Relaxed structures: KZrTe2

Films of KZrTe2 with (11-20) faces were cut to different thicknesses. Each has the bulk's composition, and bare surfaces. Indices refer to the conventional cell of the ordered crystal (R3m). The in-plane lattice was held at the bulk's, and all atoms relaxed.

The (11-20) surface of KZrTe2 (R3m), 4.1 Å film, relaxed in r2SCAN:
8
Lattice="8.8024 -0.0617 0 -1.9123 6.9372 0 0 0 15.0255" pbc="T T F"
Te 2.429 0.42 6.186
Te 4.884 4.71 6.185
K 8.06 2.526 6.269
Zr 2.701 6.034 7.456
Zr 3.657 2.565 7.569
Te 5.84 1.241 8.84
Te 1.473 3.889 8.84
K 7.104 5.995 8.757

The (11-20) surface of KZrTe2 (R3m), 4.1 Å film, relaxed in PBEsol:
8
Lattice="8.7902 -0.0054 0 -1.8664 6.7707 0 0 0 15.0255" pbc="T T F"
Te 2.412 0.421 6.213
Te 4.923 4.64 6.212
K 8.065 2.521 6.284
Zr 2.735 5.916 7.455
Zr 3.668 2.531 7.571
K 7.131 5.906 8.741
Te 5.856 1.255 8.813
Te 1.479 3.807 8.812

The (11-20) surface of KZrTe2 (R3m), 6.1 Å film, relaxed in r2SCAN:
12
Lattice="8.8024 -0.0617 0 -1.9123 6.9372 0 0 0 17.051" pbc="T T F"
K -0.951 3.644 5.898
Te 4.573 4.827 6.315
Te 0.969 6.627 6.28
Zr 3.693 2.262 7.09
Te 6.033 1.441 8.525
Te 1.349 3.133 8.525
Zr 2.764 5.74 8.525
K -1.769 6.629 8.525
Zr 3.693 2.262 9.961
Te 4.573 4.827 10.736
Te 0.969 6.627 10.771
K -0.951 3.644 11.153

The (11-20) surface of KZrTe2 (R3m), 6.1 Å film, relaxed in PBEsol:
12
Lattice="8.7902 -0.0054 0 -1.8664 6.7707 0 0 0 17.051" pbc="T T F"
K -0.943 3.542 5.944
Te 4.597 4.769 6.335
Te 1.012 6.465 6.298
Zr 3.702 2.234 7.099
Te 6.031 1.461 8.525
Te 1.373 3.071 8.525
Zr 2.803 5.631 8.525
K -1.706 6.484 8.525
Zr 3.702 2.234 9.952
Te 4.597 4.769 10.716
Te 1.012 6.465 10.753
K -0.943 3.542 11.107

The (11-20) surface of KZrTe2 (R3m), 8.1 Å film, relaxed in r2SCAN:
16
Lattice="8.8024 -0.0617 0 -1.9123 6.9372 0 0 0 19.0765" pbc="T T F"
K -0.855 3.684 5.99
Te 4.516 4.718 6.213
Te 1.052 6.728 6.163
Zr 3.712 2.255 7.214
K 6.899 6.732 8.001
Zr 2.731 5.733 8.529
Te 5.916 1.455 8.709
Te 1.459 3.075 8.655
Te 4.96 4.924 10.368
Te 0.503 6.543 10.421
Zr 3.687 2.265 10.547
K 7.855 3.263 11.076
Zr 2.756 5.724 11.863
Te 5.472 1.249 12.863
Te 2.009 3.26 12.913
K 0.102 0.215 13.086

The (11-20) surface of KZrTe2 (R3m), 8.1 Å film, relaxed in PBEsol:
16
Lattice="8.7902 -0.0054 0 -1.8664 6.7707 0 0 0 19.0765" pbc="T T F"
K -0.86 3.566 6.092
Te 1.076 6.54 6.229
Te 4.556 4.687 6.283
Zr 3.72 2.227 7.212
K 6.935 6.638 8.041
Zr 2.775 5.624 8.547
Te 5.919 1.494 8.713
Te 1.492 2.996 8.674
Te 4.986 4.879 10.364
Te 0.558 6.381 10.403
Zr 3.708 2.239 10.53
K 7.868 3.253 11.035
Zr 2.787 5.613 11.864
Te 5.489 1.302 12.793
Te 2.009 3.155 12.848
K 0.073 0.181 12.984
